Trigonal PbSi3C4 from first principles

The starting structure is that of SiC (P6_3mc), with 1/4 of the Si replaced by Pb in one ordered arrangement.

The geometry is from PBEsol (VASP, 520 eV cutoff) under symmetry constraints. Single-point runs followed with G0W0@PBE (VASP). Values from the machine-learned potential PET-MAD-S 1.6+D3(BJ) follow a separate relaxation.

Computing times, on virtual CPUs of a shared server
Method | k-points | One run
PBEsol (VASP) | 9×9×2 | not given
GLLB-SC (GPAW) | 9×9×2 | 39 s on 2 CPUs
PBE0 (PySCF) | 5×5×1 | not given
G0W0@PBE (VASP) | 4×4×1 | not given
PET-MAD-S 1.6+D3(BJ) | n/a | under 1 s on 1 CPU
One run is the wall time to compute the 8-atom cell from scratch, at fixed geometry with those k-points, plus any analysis of its bands, orbitals and charges, which differs between methods.

The G0W0@PBE gap is rough, as its k-mesh is coarse. Spin-orbit coupling is left out of the properties listed below, though the crystal holds Pb. The formation energy's elemental references include diamond-cubic C.

The crystal is trigonal (P3m1). Its primitive cell in POSCAR format:
PbSi3C4
1.0
3.2236 0 0
-1.6118 2.7917 0
0 0 10.7317
C Si Pb
4 3 1
Direct
0.6667 0.3333 0.7424
0.3333 0.6667 0.2824
0 0 0.5103
0 0 0.9723
0.6667 0.3333 0.9193
0.3333 0.6667 0.4537
0 0 0.6859
0 0 0.1856

Si has 4 C at 1.84 to 1.96 Å; Pb has 4 C at 2.13 to 2.29 Å.

At 0 K, PBEsol finds no imaginary vibration at the zone centre. In PBEsol it is unstable against its elements.

Property | PBEsol | G0W0@PBE | PET-MAD-S 1.6+D3(BJ)
Band gap (eV) | 0.19 | 0.93 | n/a
Formation energy (eV/atom) | 0.358 | n/a | 0.311
Volume per atom (Å³) | 12.07 | n/a | 12.07
Bulk modulus (GPa) | 180 | n/a | 176

The hybrid PBE0 in the program PySCF disagrees on the band gap, giving 1.80 eV. The tight-binding model GFN1-xTB disagrees on the band gap, giving 1.53 eV.